Relaxed structures: SnS2

Biaxial strain was applied to a sheet of SnS2 in its plane. Positive strain is tensile. Only the atoms relaxed in the strained cells.

A sheet of SnS2, +1% biaxial strain in its plane, relaxed in PBEsol (GPAW):
3
Lattice="3.6772 0 0 -1.8386 3.1845 0 0 0 15.9534" pbc="T T F"
S 1.839 1.062 6.515
Sn 0 0 7.977
S 0 2.123 9.438

A sheet of SnS2, +2% biaxial strain in its plane, relaxed in PBEsol (GPAW):
3
Lattice="3.7136 0 0 -1.8568 3.2161 0 0 0 15.9534" pbc="T T F"
S 1.857 1.072 6.529
Sn 0 0 7.977
S 0 2.144 9.425

A sheet of SnS2, +4% biaxial strain in its plane, relaxed in PBEsol (GPAW):
3
Lattice="3.7864 0 0 -1.8932 3.2791 0 0 0 15.9534" pbc="T T F"
S 1.893 1.093 6.556
Sn 0 0 7.977
S 0 2.186 9.397
